Relaxed structures: Rb3ZnCl5

In Rb3ZnCl5, every Rb atom was replaced by Na, K, Cs or Tl. Each began in the structure of Rb3ZnCl5, and the atoms and the lattice relaxed within its symmetry.

Cs3ZnCl5 (I4/mcm), held on the lattice of Rb3ZnCl5, relaxed in PBEsol (VASP):
{"group": "I4/mcm", "cell": {"a": 8.732, "c": 14.007}, "sites": [["Cl", "4c", 0, 0, 0], ["Cl", "16l", 0.1476, 0.3524, 0.3427], ["Cs", "4a", 0, 0, 0.25], ["Cs", "8h", 0.1568, 0.3432, 0], ["Zn", "4b", 0, 0.5, 0.25]]}
